Relaxed structures: Zr2Pt2GaAl

In Zr2Pt2GaAl, one Ga atom in 6 was replaced by Si, Ge or Hg. All runs used one cell of 36 atoms, in which the atoms and the lattice relaxed.

Zr2Pt2GaAl (P-6m2), relaxed in HSE06:
{"group": "P-6m2", "cell": {"a": 4.465, "c": 5.971}, "sites": [["Al", "1c", "1/3", "2/3", 0], ["Ga", "1f", "2/3", "1/3", 0.5], ["Pt", "1d", "1/3", "2/3", 0.5], ["Pt", "1e", "2/3", "1/3", 0], ["Zr", "2g", 0, 0, 0.2518]]}

Zr2Pt2GaAl (P-6m2), relaxed in HSE12:
{"group": "P-6m2", "cell": {"a": 4.461, "c": 5.97}, "sites": [["Al", "1c", "1/3", "2/3", 0], ["Ga", "1f", "2/3", "1/3", 0.5], ["Pt", "1d", "1/3", "2/3", 0.5], ["Pt", "1e", "2/3", "1/3", 0], ["Zr", "2g", 0, 0, 0.2517]]}

Si substituting for Ga in Zr2Pt2GaAl (P-6m2), 1 in 6, relaxed in r2SCAN:
{"group": "P-62m", "cell": {"a": 7.705, "c": 12.061}, "sites": [["Al", "6i", 0, 0.6678, 0.2584], ["Ga", "1b", 0, 0, 0.5], ["Ga", "2c", "1/3", "2/3", 0], ["Ga", "2d", "1/3", "2/3", 0.5], ["Pt", "2e", 0, 0, 0.2345], ["Pt", "3f", 0, 0.6744, 0], ["Pt", "3g", 0, 0.6675, 0.5], ["Pt", "4h", "1/3", "2/3", 0.2428], ["Si", "1a", 0, 0, 0], ["Zr", "6i", 0, 0.3332, 0.3768], ["Zr", "6i", 0, 0.3363, 0.1253]]}

Si substituting for Ga in Zr2Pt2GaAl (P-6m2), 1 in 6, relaxed in PBEsol:
{"group": "P-62m", "cell": {"a": 7.703, "c": 11.781}, "sites": [["Al", "6i", 0, 0.6673, 0.2561], ["Ga", "1b", 0, 0, 0.5], ["Ga", "2c", "1/3", "2/3", 0], ["Ga", "2d", "1/3", "2/3", 0.5], ["Pt", "2e", 0, 0, 0.2362], ["Pt", "3f", 0, 0.6732, 0], ["Pt", "3g", 0, 0.6669, 0.5], ["Pt", "4h", "1/3", "2/3", 0.2447], ["Si", "1a", 0, 0, 0], ["Zr", "6i", 0, 0.3327, 0.3763], ["Zr", "6i", 0, 0.3358, 0.1246]]}

Si substituting for Ga in Zr2Pt2GaAl (P-6m2), 1 in 6, relaxed in HSE06:
{"group": "P-62m", "cell": {"a": 7.698, "c": 12.034}, "sites": [["Al", "6i", 0, 0.6678, 0.2595], ["Ga", "1b", 0, 0, 0.5], ["Ga", "2c", "1/3", "2/3", 0], ["Ga", "2d", "1/3", "2/3", 0.5], ["Pt", "2e", 0, 0, 0.2317], ["Pt", "3f", 0, 0.6746, 0], ["Pt", "3g", 0, 0.6678, 0.5], ["Pt", "4h", "1/3", "2/3", 0.241], ["Si", "1a", 0, 0, 0], ["Zr", "6i", 0, 0.3332, 0.3763], ["Zr", "6i", 0, 0.3362, 0.1255]]}

Si substituting for Ga in Zr2Pt2GaAl (P-6m2), 1 in 6, relaxed in HSE12 (doubtful: it relaxed to a cell whose proportions differ from the given one's by over 8%):
{"group": "P-62m", "cell": {"a": 7.49, "c": 12.937}, "sites": [["Al", "6i", 0, 0.6735, 0.2609], ["Ga", "1b", 0, 0, 0.5], ["Ga", "2c", "1/3", "2/3", 0], ["Ga", "2d", "1/3", "2/3", 0.5], ["Pt", "2e", 0, 0, 0.2182], ["Pt", "3f", 0, 0.6817, 0], ["Pt", "3g", 0, 0.6713, 0.5], ["Pt", "4h", "1/3", "2/3", 0.239], ["Si", "1a", 0, 0, 0], ["Zr", "6i", 0, 0.3396, 0.3771], ["Zr", "6i", 0, 0.3481, 0.1253]]}

Ge substituting for Ga in Zr2Pt2GaAl (P-6m2), 1 in 6, relaxed in r2SCAN:
{"group": "P-62m", "cell": {"a": 7.724, "c": 12.027}, "sites": [["Al", "6i", 0, 0.6665, 0.2571], ["Ga", "1b", 0, 0, 0.5], ["Ga", "2c", "1/3", "2/3", 0], ["Ga", "2d", "1/3", "2/3", 0.5], ["Ge", "1a", 0, 0, 0], ["Pt", "2e", 0, 0, 0.2411], ["Pt", "3f", 0, 0.6656, 0], ["Pt", "3g", 0, 0.6669, 0.5], ["Pt", "4h", "1/3", "2/3", 0.2444], ["Zr", "6i", 0, 0.3327, 0.3767], ["Zr", "6i", 0, 0.3343, 0.1253]]}

Ge substituting for Ga in Zr2Pt2GaAl (P-6m2), 1 in 6, relaxed in PBEsol:
{"group": "P-62m", "cell": {"a": 7.716, "c": 11.773}, "sites": [["Al", "6i", 0, 0.6662, 0.2545], ["Ga", "1b", 0, 0, 0.5], ["Ga", "2c", "1/3", "2/3", 0], ["Ga", "2d", "1/3", "2/3", 0.5], ["Ge", "1a", 0, 0, 0], ["Pt", "2e", 0, 0, 0.244], ["Pt", "3f", 0, 0.6655, 0], ["Pt", "3g", 0, 0.6664, 0.5], ["Pt", "4h", "1/3", "2/3", 0.2463], ["Zr", "6i", 0, 0.3325, 0.3766], ["Zr", "6i", 0, 0.3336, 0.1249]]}

Ge substituting for Ga in Zr2Pt2GaAl (P-6m2), 1 in 6, relaxed in HSE06:
{"group": "P-62m", "cell": {"a": 7.724, "c": 11.977}, "sites": [["Al", "6i", 0, 0.6668, 0.2588], ["Ga", "1b", 0, 0, 0.5], ["Ga", "2c", "1/3", "2/3", 0], ["Ga", "2d", "1/3", "2/3", 0.5], ["Ge", "1a", 0, 0, 0], ["Pt", "2e", 0, 0, 0.2377], ["Pt", "3f", 0, 0.6665, 0], ["Pt", "3g", 0, 0.6671, 0.5], ["Pt", "4h", "1/3", "2/3", 0.2422], ["Zr", "6i", 0, 0.3328, 0.3763], ["Zr", "6i", 0, 0.3346, 0.1256]]}

Ge substituting for Ga in Zr2Pt2GaAl (P-6m2), 1 in 6, relaxed in HSE12:
{"group": "P-62m", "cell": {"a": 7.699, "c": 12.05}, "sites": [["Al", "6i", 0, 0.6671, 0.26], ["Ga", "1b", 0, 0, 0.5], ["Ga", "2c", "1/3", "2/3", 0], ["Ga", "2d", "1/3", "2/3", 0.5], ["Ge", "1a", 0, 0, 0], ["Pt", "2e", 0, 0, 0.2355], ["Pt", "3f", 0, 0.6668, 0], ["Pt", "3g", 0, 0.6676, 0.5], ["Pt", "4h", "1/3", "2/3", 0.2405], ["Zr", "6i", 0, 0.3329, 0.3761], ["Zr", "6i", 0, 0.335, 0.1256]]}

Hg substituting for Ga in Zr2Pt2GaAl (P-6m2), 1 in 6, relaxed in r2SCAN:
{"group": "P-62m", "cell": {"a": 7.766, "c": 11.998}, "sites": [["Al", "6i", 0, 0.6653, 0.2435], ["Ga", "1b", 0, 0, 0.5], ["Ga", "2c", "1/3", "2/3", 0], ["Ga", "2d", "1/3", "2/3", 0.5], ["Hg", "1a", 0, 0, 0], ["Pt", "2e", 0, 0, 0.2582], ["Pt", "3f", 0, 0.6509, 0], ["Pt", "3g", 0, 0.6672, 0.5], ["Pt", "4h", "1/3", "2/3", 0.2605], ["Zr", "6i", 0, 0.3325, 0.1245], ["Zr", "6i", 0, 0.3327, 0.3758]]}

Hg substituting for Ga in Zr2Pt2GaAl (P-6m2), 1 in 6, relaxed in PBEsol:
{"group": "P-62m", "cell": {"a": 7.8, "c": 11.54}, "sites": [["Al", "6i", 0, 0.6658, 0.2488], ["Ga", "1b", 0, 0, 0.5], ["Ga", "2c", "1/3", "2/3", 0], ["Ga", "2d", "1/3", "2/3", 0.5], ["Hg", "1a", 0, 0, 0], ["Pt", "2e", 0, 0, 0.2571], ["Pt", "3f", 0, 0.6535, 0], ["Pt", "3g", 0, 0.6663, 0.5], ["Pt", "4h", "1/3", "2/3", 0.2524], ["Zr", "6i", 0, 0.3319, 0.1238], ["Zr", "6i", 0, 0.3334, 0.3759]]}

Hg substituting for Ga in Zr2Pt2GaAl (P-6m2), 1 in 6, relaxed in HSE06:
{"group": "P-62m", "cell": {"a": 7.756, "c": 11.979}, "sites": [["Al", "6i", 0, 0.6651, 0.243], ["Ga", "1b", 0, 0, 0.5], ["Ga", "2c", "1/3", "2/3", 0], ["Ga", "2d", "1/3", "2/3", 0.5], ["Hg", "1a", 0, 0, 0], ["Pt", "2e", 0, 0, 0.2576], ["Pt", "3f", 0, 0.6506, 0], ["Pt", "3g", 0, 0.6673, 0.5], ["Pt", "4h", "1/3", "2/3", 0.2616], ["Zr", "6i", 0, 0.3324, 0.1254], ["Zr", "6i", 0, 0.3325, 0.3762]]}

Hg substituting for Ga in Zr2Pt2GaAl (P-6m2), 1 in 6, relaxed in HSE12:
{"group": "P-62m", "cell": {"a": 7.715, "c": 12.121}, "sites": [["Al", "6i", 0, 0.665, 0.2426], ["Ga", "1b", 0, 0, 0.5], ["Ga", "2c", "1/3", "2/3", 0], ["Ga", "2d", "1/3", "2/3", 0.5], ["Hg", "1a", 0, 0, 0], ["Pt", "2e", 0, 0, 0.2584], ["Pt", "3f", 0, 0.6494, 0], ["Pt", "3g", 0, 0.6675, 0.5], ["Pt", "4h", "1/3", "2/3", 0.2639], ["Zr", "6i", 0, 0.3325, 0.3768], ["Zr", "6i", 0, 0.3326, 0.1259]]}
